Relaxed structures: SrAl2ZrO6

In SrAl2ZrO6, every Al atom was replaced by Sc, Ti or Fe. Each began in the structure of SrAl2ZrO6, and the atoms and the lattice relaxed within its symmetry.

SrFe2ZrO6 (P4/mmm), spin-polarized, unstable to distortion according to a learned potential, relaxed in PBEsol (VASP):
{"group": "P4/mmm", "cell": {"a": 3.706, "c": 7.441}, "sites": [["Fe", "2g", 0, 0, 0.2499], ["O", "1a", 0, 0, 0], ["O", "1b", 0, 0, 0.5], ["O", "4i", 0, 0.5, 0.2103], ["Sr", "1d", 0.5, 0.5, 0.5], ["Zr", "1c", 0.5, 0.5, 0]]}

SrSc2ZrO6 (P4/mmm), held on the lattice of SrAl2ZrO6, relaxed in PBEsol (VASP):
{"group": "P4/mmm", "cell": {"a": 3.679, "c": 7.378}, "sites": [["O", "1a", 0, 0, 0], ["O", "1b", 0, 0, 0.5], ["O", "4i", 0, 0.5, 0.2002], ["Sc", "2g", 0, 0, 0.2504], ["Sr", "1d", 0.5, 0.5, 0.5], ["Zr", "1c", 0.5, 0.5, 0]]}
